Relaxed structures: Sr2TiSnO6

Hydrostatic pressure was applied to Sr2TiSnO6. The atoms and the lattice relaxed at each pressure.

Sr2TiSnO6 (P4/mmm), at 3 GPa, relaxed in PBEsol (VASP):
{"group": "P4/mmm", "cell": {"a": 5.591, "c": 3.971}, "sites": [["O", "1a", 0, 0, 0], ["O", "1c", 0.5, 0.5, 0], ["O", "4k", 0.2564, 0.2564, 0.5], ["Sn", "1b", 0, 0, 0.5], ["Sr", "2f", 0, 0.5, 0], ["Ti", "1d", 0.5, 0.5, 0.5]]}

Sr2TiSnO6 (P4/mmm), at 6 GPa, relaxed in PBEsol (VASP):
{"group": "P4/mmm", "cell": {"a": 5.562, "c": 3.949}, "sites": [["O", "1a", 0, 0, 0], ["O", "1c", 0.5, 0.5, 0], ["O", "4k", 0.2564, 0.2564, 0.5], ["Sn", "1b", 0, 0, 0.5], ["Sr", "2f", 0, 0.5, 0], ["Ti", "1d", 0.5, 0.5, 0.5]]}

Sr2TiSnO6 (P4/mmm), at 9 GPa, relaxed in PBEsol (VASP):
{"group": "P4/mmm", "cell": {"a": 5.535, "c": 3.929}, "sites": [["O", "1a", 0, 0, 0], ["O", "1c", 0.5, 0.5, 0], ["O", "4k", 0.2564, 0.2564, 0.5], ["Sn", "1b", 0, 0, 0.5], ["Sr", "2f", 0, 0.5, 0], ["Ti", "1d", 0.5, 0.5, 0.5]]}
